Relaxed structures: Cd3SnTe4

One point defect at a time was put into Cd3SnTe4: Cd vacancy (site 2 of 2); Sn vacancy; Cd-on-Sn antisite. The perfect cell has 32 atoms. Its lattice was held, and the atoms relaxed.

Cd3SnTe4 (I-42m), relaxed in vdW-DF2 (SIESTA):
{"group": "I-42m", "cell": {"a": 7.009, "c": 13.898}, "sites": [["Cd", "2a", 0, 0, 0], ["Cd", "4d", 0, 0.5, 0.25], ["Sn", "2b", 0, 0, 0.5], ["Te", "8i", 0.2354, 0.2354, 0.1313]]}

A neutral Cd vacancy (site 2 of 2) in Cd3SnTe4 (I-42m), 32-atom cell, relaxed in r2SCAN (VASP):
{"group": "I-4", "cell": {"a": 9.517, "c": 26.806}, "sites": [["Cd", "2a", 0, 0, 0], ["Cd", "2b", 0, 0, 0.5], ["Cd", "2c", 0, 0.5, 0.25], ["Cd", "4e", 0, 0, 0.24], ["Cd", "4f", 0, 0.5, 0.5004], ["Cd", "8g", 0.2386, 0.2485, 0.8708], ["Sn", "8g", 0.2484, 0.2486, 0.1261], ["Te", "8g", 0.0018, 0.2637, 0.8088], ["Te", "8g", 0.0139, 0.2453, 0.3085], ["Te", "8g", 0.0148, 0.7496, 0.5613], ["Te", "8g", 0.0165, 0.7499, 0.0606]]}

A neutral Cd vacancy (site 2 of 2) in Cd3SnTe4 (I-42m), 32-atom cell, relaxed in PBEsol (VASP):
{"group": "I-4", "cell": {"a": 9.414, "c": 26.58}, "sites": [["Cd", "2a", 0, 0, 0], ["Cd", "2b", 0, 0, 0.5], ["Cd", "2c", 0, 0.5, 0.25], ["Cd", "4e", 0, 0, 0.2401], ["Cd", "4f", 0, 0.5, 0.5002], ["Cd", "8g", 0.2382, 0.2483, 0.8706], ["Sn", "8g", 0.247, 0.7508, 0.8732], ["Te", "8g", 0.0041, 0.2671, 0.807], ["Te", "8g", 0.0135, 0.2449, 0.3086], ["Te", "8g", 0.0151, 0.7495, 0.5614], ["Te", "8g", 0.0158, 0.7502, 0.061]]}

A neutral Cd vacancy (site 2 of 2) in Cd3SnTe4 (I-42m), 32-atom cell, relaxed in vdW-DF2 (SIESTA):
{"group": "I-4", "cell": {"a": 9.913, "c": 27.796}, "sites": [["Cd", "2a", 0, 0, 0], ["Cd", "2b", 0, 0, 0.5], ["Cd", "2c", 0, 0.5, 0.25], ["Cd", "4e", 0, 0, 0.2392], ["Cd", "4f", 0, 0.5, 0.0003], ["Cd", "8g", 0.2365, 0.2474, 0.8697], ["Sn", "8g", 0.2457, 0.7486, 0.8728], ["Te", "8g", 0.0053, 0.2697, 0.8052], ["Te", "8g", 0.0121, 0.2451, 0.3088], ["Te", "8g", 0.0137, 0.7509, 0.0615], ["Te", "8g", 0.016, 0.7491, 0.5612]]}

A neutral Sn vacancy in Cd3SnTe4 (I-42m), 32-atom cell, spin-polarized, relaxed in r2SCAN (VASP):
{"group": "I-4m2", "cell": {"a": 9.517, "c": 26.806}, "sites": [["Cd", "4e", 0, 0, 0.2522], ["Cd", "4f", 0, 0.5, 0.5122], ["Cd", "16j", 0.2366, 0.2543, 0.6202], ["Sn", "2a", 0, 0, 0], ["Sn", "2c", 0, 0.5, 0.25], ["Sn", "2d", 0, 0.5, 0.75], ["Te", "8i", 0, 0.236, 0.5581], ["Te", "8i", 0, 0.2366, 0.815], ["Te", "8i", 0, 0.2405, 0.3165], ["Te", "8i", 0, 0.2611, 0.0619]]}

A neutral Sn vacancy in Cd3SnTe4 (I-42m), 32-atom cell, spin-polarized, relaxed in PBEsol (VASP):
{"group": "I-4m2", "cell": {"a": 9.414, "c": 26.58}, "sites": [["Cd", "4e", 0, 0, 0.2518], ["Cd", "4f", 0, 0.5, 0.512], ["Cd", "16j", 0.2362, 0.254, 0.62], ["Sn", "2a", 0, 0, 0], ["Sn", "2c", 0, 0.5, 0.25], ["Sn", "2d", 0, 0.5, 0.75], ["Te", "8i", 0, 0.2331, 0.5569], ["Te", "8i", 0, 0.2366, 0.8154], ["Te", "8i", 0, 0.2397, 0.3167], ["Te", "8i", 0, 0.2627, 0.062]]}

A neutral Sn vacancy in Cd3SnTe4 (I-42m), 32-atom cell, spin-polarized, relaxed in vdW-DF2 (SIESTA):
{"group": "I-4m2", "cell": {"a": 9.913, "c": 27.796}, "sites": [["Cd", "4e", 0, 0, 0.2504], ["Cd", "4f", 0, 0.5, 0.5134], ["Cd", "16j", 0.234, 0.2523, 0.6192], ["Sn", "2a", 0, 0, 0], ["Sn", "2c", 0, 0.5, 0.25], ["Sn", "2d", 0, 0.5, 0.75], ["Te", "8i", 0, 0.2305, 0.5552], ["Te", "8i", 0, 0.2389, 0.8163], ["Te", "8i", 0, 0.2391, 0.316], ["Te", "8i", 0, 0.2632, 0.0622]]}

A neutral Cd-on-Sn antisite in Cd3SnTe4 (I-42m), 32-atom cell, relaxed in r2SCAN (VASP):
{"group": "I-4m2", "cell": {"a": 9.517, "c": 26.806}, "sites": [["Cd", "2b", 0, 0, 0.5], ["Cd", "4e", 0, 0, 0.2461], ["Cd", "4f", 0, 0.5, 0.0003], ["Cd", "16j", 0.2449, 0.2454, 0.6233], ["Sn", "2a", 0, 0, 0], ["Sn", "2c", 0, 0.5, 0.25], ["Sn", "2d", 0, 0.5, 0.75], ["Te", "8i", 0, 0.231, 0.3147], ["Te", "8i", 0, 0.2388, 0.8189], ["Te", "8i", 0, 0.251, 0.5604], ["Te", "8i", 0, 0.2659, 0.0663]]}

A neutral Cd-on-Sn antisite in Cd3SnTe4 (I-42m), 32-atom cell, relaxed in PBEsol (VASP):
{"group": "I-4m2", "cell": {"a": 9.414, "c": 26.58}, "sites": [["Cd", "2b", 0, 0, 0.5], ["Cd", "4e", 0, 0, 0.2462], ["Cd", "4f", 0, 0.5, 0.0002], ["Cd", "16j", 0.2449, 0.2456, 0.6233], ["Sn", "2a", 0, 0, 0], ["Sn", "2c", 0, 0.5, 0.25], ["Sn", "2d", 0, 0.5, 0.75], ["Te", "8i", 0, 0.2312, 0.3147], ["Te", "8i", 0, 0.2388, 0.8189], ["Te", "8i", 0, 0.2509, 0.5604], ["Te", "8i", 0, 0.2658, 0.0664]]}

A neutral Cd-on-Sn antisite in Cd3SnTe4 (I-42m), 32-atom cell, relaxed in vdW-DF2 (SIESTA):
{"group": "I-4m2", "cell": {"a": 9.913, "c": 27.796}, "sites": [["Cd", "2b", 0, 0, 0.5], ["Cd", "4e", 0, 0, 0.2466], ["Cd", "4f", 0, 0.5, 0.0008], ["Cd", "16j", 0.2449, 0.2459, 0.6233], ["Sn", "2a", 0, 0, 0], ["Sn", "2c", 0, 0.5, 0.25], ["Sn", "2d", 0, 0.5, 0.75], ["Te", "8i", 0, 0.2329, 0.3144], ["Te", "8i", 0, 0.2397, 0.8182], ["Te", "8i", 0, 0.2513, 0.5604], ["Te", "8i", 0, 0.2645, 0.0661]]}
